Relaxed structures: TeO3

In TeO3, one Te atom in 8 was replaced by Li, Ga or Ge. All runs used one cell of 32 atoms, in which the atoms and the lattice relaxed.

TeO3 (R-3c), relaxed in vdW-DF2 (VASP):
{"group": "R-3c", "cell": {"a": 5.101, "c": 13.485}, "sites": [["O", "18e", 0, 0.357, 0.75], ["Te", "6b", 0, 0, 0]]}

Li substituting for Te in TeO3 (R-3c), 1 in 8, spin-polarized, relaxed in r2SCAN (our DFT code):
{"group": "R-3", "cell": {"a": 9.862, "c": 13.209}, "sites": [["Li", "3b", 0, 0, 0.5], ["O", "18f", 0.0058, 0.8242, 0.7456], ["O", "18f", 0.0078, 0.6575, 0.9066], ["O", "18f", 0.0084, 0.8401, 0.4117], ["O", "18f", 0.018, 0.1679, 0.9181], ["Te", "3a", 0, 0, 0], ["Te", "9d", 0, 0.5, 0.5], ["Te", "9e", 0, 0.5, 0]]}

Li substituting for Te in TeO3 (R-3c), 1 in 8, spin-polarized, relaxed in PBEsol (our DFT code):
{"group": "R-3", "cell": {"a": 9.882, "c": 13.236}, "sites": [["Li", "3b", 0, 0, 0.5], ["O", "18f", 0.0018, 0.6551, 0.9039], ["O", "18f", 0.0049, 0.8321, 0.4107], ["O", "18f", 0.0092, 0.8307, 0.7438], ["O", "18f", 0.015, 0.1681, 0.9186], ["Te", "3a", 0, 0, 0], ["Te", "9d", 0, 0.5, 0.5], ["Te", "9e", 0, 0.5, 0]]}

Li substituting for Te in TeO3 (R-3c), 1 in 8, spin-polarized, relaxed in vdW-DF2 (VASP):
{"group": "R-3", "cell": {"a": 10.159, "c": 13.576}, "sites": [["Li", "3b", 0, 0, 0.5], ["O", "18f", 0.0019, 0.6556, 0.9041], ["O", "18f", 0.006, 0.8349, 0.4114], ["O", "18f", 0.0087, 0.8306, 0.7436], ["O", "18f", 0.0139, 0.1678, 0.9184], ["Te", "3a", 0, 0, 0], ["Te", "9d", 0, 0.5, 0.5], ["Te", "9e", 0, 0.5, 0]]}

Ga substituting for Te in TeO3 (R-3c), 1 in 8, spin-polarized, relaxed in r2SCAN (our DFT code):
{"group": "R-3", "cell": {"a": 9.857, "c": 13.224}, "sites": [["Ga", "3b", 0, 0, 0.5], ["O", "18f", 0.0009, 0.8186, 0.7495], ["O", "18f", 0.0034, 0.6823, 0.2457], ["O", "18f", 0.015, 0.8487, 0.4132], ["O", "18f", 0.016, 0.1672, 0.9174], ["Te", "3a", 0, 0, 0], ["Te", "9d", 0, 0.5, 0.5], ["Te", "9e", 0, 0.5, 0]]}

Ga substituting for Te in TeO3 (R-3c), 1 in 8, spin-polarized, relaxed in PBEsol (our DFT code):
{"group": "R-3", "cell": {"a": 9.907, "c": 13.224}, "sites": [["Ga", "3b", 0, 0, 0.5], ["O", "18f", 0.0018, 0.6789, 0.2468], ["O", "18f", 0.0018, 0.8224, 0.7491], ["O", "18f", 0.0128, 0.1669, 0.9173], ["O", "18f", 0.0154, 0.8468, 0.4146], ["Te", "3a", 0, 0, 0], ["Te", "9d", 0, 0.5, 0.5], ["Te", "9e", 0, 0.5, 0]]}

Ga substituting for Te in TeO3 (R-3c), 1 in 8, spin-polarized, relaxed in vdW-DF2 (VASP):
{"group": "R-3", "cell": {"a": 10.165, "c": 13.567}, "sites": [["Ga", "3b", 0, 0, 0.5], ["O", "18f", 0.0033, 0.8249, 0.7478], ["O", "18f", 0.0042, 0.6781, 0.2446], ["O", "18f", 0.0118, 0.1671, 0.9175], ["O", "18f", 0.0123, 0.8437, 0.4141], ["Te", "3a", 0, 0, 0], ["Te", "9d", 0, 0.5, 0.5], ["Te", "9e", 0, 0.5, 0]]}

Ga substituting for Te in TeO3 (R-3c), 1 in 8, spin-polarized, relaxed in HSE06 (our DFT code):
{"group": "R-3", "cell": {"a": 9.902, "c": 13.182}, "sites": [["Ga", "3b", 0, 0, 0.5], ["O", "18f", 0.0001, 0.187, 0.2499], ["O", "18f", 0.0034, 0.6869, 0.246], ["O", "18f", 0.0179, 0.8532, 0.4121], ["O", "18f", 0.0206, 0.1673, 0.9173], ["Te", "3a", 0, 0, 0], ["Te", "9d", 0, 0.5, 0.5], ["Te", "9e", 0, 0.5, 0]]}

Ge substituting for Te in TeO3 (R-3c), 1 in 8, spin-polarized, relaxed in r2SCAN (our DFT code):
{"group": "R-3", "cell": {"a": 9.87, "c": 13.084}, "sites": [["Ge", "3b", 0, 0, 0.5], ["O", "18f", 0.0013, 0.1834, 0.2488], ["O", "18f", 0.002, 0.3187, 0.7491], ["O", "18f", 0.0143, 0.1663, 0.9164], ["O", "18f", 0.0202, 0.8564, 0.417], ["Te", "3a", 0, 0, 0], ["Te", "9d", 0, 0.5, 0.5], ["Te", "9e", 0, 0.5, 0]]}

Ge substituting for Te in TeO3 (R-3c), 1 in 8, spin-polarized, relaxed in PBEsol (our DFT code):
{"group": "R-3", "cell": {"a": 9.91, "c": 13.128}, "sites": [["Ge", "3b", 0, 0, 0.5], ["O", "18f", 0.001, 0.1804, 0.2489], ["O", "18f", 0.0025, 0.3215, 0.7489], ["O", "18f", 0.0114, 0.1662, 0.9164], ["O", "18f", 0.0188, 0.8545, 0.4173], ["Te", "3a", 0, 0, 0], ["Te", "9d", 0, 0.5, 0.5], ["Te", "9e", 0, 0.5, 0]]}

Ge substituting for Te in TeO3 (R-3c), 1 in 8, spin-polarized, relaxed in vdW-DF2 (VASP):
{"group": "R-3", "cell": {"a": 10.166, "c": 13.484}, "sites": [["Ge", "3b", 0, 0, 0.5], ["O", "18f", 0.0001, 0.1785, 0.2496], ["O", "18f", 0.0012, 0.3225, 0.7501], ["O", "18f", 0.0103, 0.1663, 0.9166], ["O", "18f", 0.016, 0.852, 0.4171], ["Te", "3a", 0, 0, 0], ["Te", "9d", 0, 0.5, 0.5], ["Te", "9e", 0, 0.5, 0]]}

Ge substituting for Te in TeO3 (R-3c), 1 in 8, spin-polarized, relaxed in HSE06 (our DFT code):
{"group": "R-3", "cell": {"a": 9.904, "c": 13.023}, "sites": [["Ge", "3b", 0, 0, 0.5], ["O", "18f", 0.0015, 0.1875, 0.2488], ["O", "18f", 0.0015, 0.3145, 0.7493], ["O", "18f", 0.0185, 0.1665, 0.9165], ["O", "18f", 0.023, 0.8598, 0.4167], ["Te", "3a", 0, 0, 0], ["Te", "9d", 0, 0.5, 0.5], ["Te", "9e", 0, 0.5, 0]]}
